Relaxed structures: PdSe

Films of PdSe with (11-20) faces were cut to different thicknesses. Each has the bulk's composition, and bare surfaces. The in-plane lattice was held at the bulk's, and all atoms relaxed.

The (11-20) surface of PdSe (P63/mmc), 3.9 Å film, relaxed in PBE (Quantum ESPRESSO):
8
Lattice="5.7667 0 0 0 6.7165 0 0 0 14.9381" pbc="T T F"
Se 4.325 1.679 6.289
Se 1.442 5.038 6.289
Pd 0 0 7.47
Pd 2.883 0 7.47
Pd 0 3.358 7.468
Pd 2.883 3.358 7.468
Se 1.442 1.679 8.649
Se 4.325 5.037 8.649
